Relaxed structures: Pb2ZrTiO6

In Pb2ZrTiO6, every Ti atom was replaced by Sn or Hf. Each began in the structure of Pb2ZrTiO6, and the atoms and the lattice relaxed within its symmetry.

Pb2ZrSnO6 (P4mm), unstable to distortion according to a learned potential, relaxed in PBEsol (VASP):
{"group": "P4mm", "cell": {"a": 5.796, "c": 4.187}, "sites": [["O", "1a", 0, 0, 0.0314], ["O", "1b", 0.5, 0.5, 0.026], ["O", "4d", 0.2486, 0.2486, 0.5653], ["Pb", "2c", 0, 0.5, 0.9401], ["Sn", "1a", 0, 0, 0.5154], ["Zr", "1b", 0.5, 0.5, 0.4999]]}

Pb2ZrHfO6 (P4mm), unstable to distortion according to a learned potential, relaxed in PBEsol (VASP):
{"group": "P4mm", "cell": {"a": 5.811, "c": 4.21}, "sites": [["Hf", "1a", 0, 0, 0.5037], ["O", "1a", 0, 0, 0.0331], ["O", "1b", 0.5, 0.5, 0.0296], ["O", "4d", 0.2487, 0.2487, 0.5702], ["Pb", "2c", 0, 0.5, 0.9333], ["Zr", "1b", 0.5, 0.5, 0.5001]]}

Pb2ZrSnO6 (P4mm), held on the lattice of Pb2ZrTiO6, relaxed in PBEsol (VASP):
{"group": "P4mm", "cell": {"a": 5.634, "c": 4.265}, "sites": [["O", "1a", 0, 0, 0.0312], ["O", "1b", 0.5, 0.5, 0.0219], ["O", "4d", 0.2487, 0.2487, 0.571], ["Pb", "2c", 0, 0.5, 0.9449], ["Sn", "1a", 0, 0, 0.5033], ["Zr", "1b", 0.5, 0.5, 0.484]]}
